Relaxed structures: MgCe2Si2

One point defect at a time was put into MgCe2Si2: Mg vacancy; Si-on-Mg antisite; Ce vacancy. The perfect cell has 30 atoms. Its lattice was held, and the atoms relaxed.

A neutral Mg vacancy in MgCe2Si2 (P4/mbm), 30-atom cell, spin-polarized, relaxed in PBEsol:
{"group": "P4/m", "cell": {"a": 7.213, "c": 12.808}, "sites": [["Ce", "4k", 0.1804, 0.6762, 0.5], ["Ce", "8l", 0.1725, 0.6876, 0.1639], ["Mg", "1c", 0.5, 0.5, 0], ["Mg", "2g", 0, 0, 0.3364], ["Mg", "2h", 0.5, 0.5, 0.3267], ["Si", "4j", 0.1214, 0.3907, 0], ["Si", "8l", 0.1181, 0.3844, 0.3317]]}

A neutral Si-on-Mg antisite in MgCe2Si2 (P4/mbm), 30-atom cell, spin-polarized, relaxed in PBEsol:
{"group": "P4/m", "cell": {"a": 7.213, "c": 12.808}, "sites": [["Ce", "4k", 0.1819, 0.6736, 0.5], ["Ce", "8l", 0.1701, 0.6878, 0.1642], ["Mg", "1c", 0.5, 0.5, 0], ["Mg", "2g", 0, 0, 0.3443], ["Mg", "2h", 0.5, 0.5, 0.3266], ["Si", "1a", 0, 0, 0], ["Si", "4j", 0.1211, 0.3877, 0], ["Si", "8l", 0.118, 0.3834, 0.3322]]}

A neutral Ce vacancy in MgCe2Si2 (P4/mbm), 30-atom cell, spin-polarized, relaxed in PBEsol:
{"group": "Amm2", "cell": {"a": 12.808, "b": 10.201, "c": 10.201}, "sites": [["Ce", "2a", 0, 0, 0.3292], ["Ce", "4c", 0.3333, 0, 0.6789], ["Ce", "4c", 0.3338, 0, 0.322], ["Ce", "4d", 0, 0.1768, 0.9983], ["Ce", "8f", 0.3317, 0.1789, 0.0004], ["Mg", "4e", 0.5, 0.2498, 0.7506], ["Mg", "8f", 0.1617, 0.2444, 0.7476], ["Si", "2b", 0.5, 0, 0.1171], ["Si", "2b", 0.5, 0, 0.8825], ["Si", "4c", 0.1649, 0, 0.8868], ["Si", "4c", 0.1656, 0, 0.1197], ["Si", "4e", 0.5, 0.1168, 0.5015], ["Si", "8f", 0.167, 0.1176, 0.4962]]}
